LaAgMgIn4 (P4/mmm)

This crystal was built from LaAgIn5 (P4/mmm) by replacing 20% of the In by Mg in an ordered pattern.

How was it computed?
We optimised the atoms and lattice with plane-wave r2SCAN, keeping the symmetry. For comparison we relaxed it with the hybrid HSE06 and PBEsol.

Computing times, on virtual CPUs of a shared AMD EPYC server
Method | k-points | One run
r2SCAN | 7×7×5 | 37 s on 1 CPU
PBEsol | 7×7×5 | 23 s on 1 CPU
HSE06 | 6×6×4 | 37 s on 4 CPUs
One run is the wall time to compute the 7-atom cell from scratch, at fixed geometry with those k-points, plus any analysis of its bands, orbitals and charges, which differs between methods.

HSE06 tends to make a metal's bands too wide and its moments too large, so a GGA is often nearer to measurement. The density of states is a broadened average over interpolated bands, and can be 20% or more from the value at the Fermi level itself.

Where are the atoms?
The crystal is tetragonal (P4/mmm). Its primitive cell in extended XYZ format, in Å:
7
Lattice="4.8655 0 0 0 4.8655 0 0 0 7.5086" pbc="T T T"
Ag 0 0 3.754
Mg 2.433 2.433 0
In 0 2.433 2.206
In 0 2.433 5.303
In 2.433 0 2.206
In 2.433 0 5.303
La 0 0 0

What does the calculation predict?
Formation energy (eV/atom): r2SCAN gives −0.348, HSE06 gives −0.341, PBEsol gives −0.307
Volume per atom (Å³): r2SCAN gives 25.39, HSE06 gives 25.53, PBEsol gives 24.59
Bulk modulus (GPa): HSE06 gives 53, PBEsol gives 59
Density of states within 0.4 eV of E_F (states/eV per atom): r2SCAN gives 0.39, HSE06 gives 0.36, PBEsol gives 0.41
Shear modulus (GPa): HSE06 gives 30, PBEsol gives 32
Debye temperature from elasticity (K): HSE06 gives 238, PBEsol gives 243

It has no band gap in r2SCAN. It has none in HSE06 either.

What is known of its stability?
At 0 K, r2SCAN finds no imaginary vibration at the zone centre. Its r2SCAN energy of mixing from LaAgIn5 and LaAgMg5 in the P4/mmm structure is −50 meV/atom.